Computed properties of LuFeNSe (P4/mmm)

This crystal was derived from LuFeNO (P4/mmm) by replacing O by Se.

Our DFT code relaxed the cell in r2SCAN, with our DFT code's soft PAW datasets, plane waves to 500 eV, Gaussian smearing of 0.1 eV. That geometry also served for PBEsol+SOC (VASP). A copy was also relaxed with PBEsol (our DFT code).

Computing times, on virtual CPUs of a shared AMD EPYC server
Method | k-points | One run
r2SCAN (our DFT code) | 10×10×8 | 62 s on 1 CPU
r2SCAN (VASP) | 10×10×8 | not given
PBEsol (our DFT code) | 10×10×8 | 38 s on 1 CPU
PBEsol+SOC (VASP) | 10×10×8 | not given
rSCAN (VASP) | 10×10×8 | not given
OFR2 (VASP) | 10×10×8 | not given
HSEsol (VASP) | 6×6×4 | not given
PBEsol+DMFT (w2dynamics) | 18×18×10 | not given
One run is the wall time to compute the 4-atom cell from scratch, at fixed geometry with those k-points, plus any analysis of its bands, orbitals and charges, which differs between methods. DMFT's k-points and times are for primitive cells, which can have fewer atoms, and one run covers its bands and all the iterations of its loop.

The cell's proportions changed by 23% as it relaxed. A machine-learned potential finds that this structure, once disturbed, distorts and gains at least 246 meV per atom. r2SCAN: This metal's shear constants change too much with the k-mesh or smearing to give. r2SCAN tends to overstate a metal's moments. Bulk LuFeNSe was computed with parallel spins. At its relaxed geometry under PBEsol, the lower of two antiparallel starts ends about 35 meV per magnetic atom lower, so the moment, gap and stability given are not the ground state's. A review of the runs doubts the band gap from r2SCAN (our DFT code) and rSCAN (VASP), as the run may have ended in a false, metastable or unconverged electronic or spin state.

The crystal is tetragonal, P4/mmm (No. 123), with a = 3.404 Å, c = 5.558 Å. Its sites are N 1c (1/2, 1/2, 0); Se 1b (0, 0, 1/2); Fe 1d (1/2, 1/2, 1/2); Lu 1a (0, 0, 0).

Formation energy (eV/atom): r2SCAN gives −0.713, PBEsol gives −0.567
Spin moment per atom (μB): r2SCAN gives 0.91, PBEsol gives 0.77, PBEsol+SOC gives 0.81
Volume per atom (Å³): r2SCAN gives 16.10, PBEsol gives 15.30
Bulk modulus (GPa): r2SCAN gives 112, PBEsol gives 116

It has no band gap in r2SCAN, and the states at the Fermi level are mainly Fe d. In VASP, r2SCAN gives a bulk modulus of 121 GPa. The hybrid HSEsol in our DFT code has no result, as its electronic state failed the program's own checks. The hybrid HSE06 in our DFT code has no result, as its electronic state failed the program's own checks. Dynamical mean-field theory (PBEsol+DMFT in w2dynamics; U = 7.2 eV and J = 0.82 eV on Fe d; a static U of 6 eV on N p and 3 eV on Se p; no 4f states) describes the paramagnet at 600 K. Such results depend on U and J, and a gap is typically 0.6 eV off. The paramagnet is an insulator, whose states are 72% Fe d just below the gap and 66% just above. It has a gap of about 0.6 eV and unscreened d moments of up to 3.7 μB.

At 0 K, PBEsol finds it unstable in this magnetic order.